Relaxed structures: CdHgSTe

Films of CdHgSTe with (11-20) faces were cut to different thicknesses. Each has the bulk's composition, and bare surfaces. Indices refer to the conventional cell of the ordered crystal (P3m1). The in-plane lattice was held at the bulk's, and all atoms relaxed.

The (11-20) surface of CdHgSTe (P3m1), 4.4 Å film, relaxed in PBEsol (Quantum ESPRESSO):
8
Lattice="7.5747 0 0 0 7.1789 0 0 0 15.1864" pbc="T T F"
Te 6.455 4.61 6.047
S 1.15 1.06 6.567
Hg 6.561 7.091 7.205
Cd 0.984 3.392 7.359
Cd 4.772 3.392 7.827
Hg 2.773 7.091 7.981
S 4.937 1.06 8.62
Te 2.667 4.61 9.139

The (11-20) surface of CdHgSTe (P3m1), 6.6 Å film, relaxed in PBEsol (Quantum ESPRESSO):
12
Lattice="7.5747 0 0 0 7.1789 0 0 0 17.3728" pbc="T T F"
Te 6.019 4.526 6.191
S 1.357 0.994 6.555
Cd 0.802 3.357 6.923
Hg 6.824 6.994 6.993
Hg 2.645 0.392 8.686
S 5.154 0.97 8.686
Cd 5.129 3.529 8.686
Te 2.517 4.647 8.686
Cd 0.802 3.357 10.45
Hg 6.824 6.994 10.379
S 1.357 0.994 10.818
Te 6.019 4.526 11.182

The (11-20) surface of CdHgSTe (P3m1), 8.7 Å film, relaxed in PBEsol (Quantum ESPRESSO):
16
Lattice="7.5747 0 0 0 7.1789 0 0 0 19.5591" pbc="T T F"
Te 6.171 4.54 6.025
S 1.237 0.967 6.652
Cd 0.814 3.348 7.097
Hg 6.672 6.972 7.155
Cd 5.129 3.496 8.395
Hg 2.619 0.25 8.607
S 5.085 0.976 8.74
Te 2.572 4.576 8.826
Te 6.359 4.576 10.733
S 1.298 0.976 10.819
Hg 6.407 0.25 10.953
Cd 1.342 3.496 11.164
Hg 2.885 6.972 12.404
Cd 4.602 3.348 12.463
S 5.024 0.967 12.907
Te 2.383 4.54 13.534
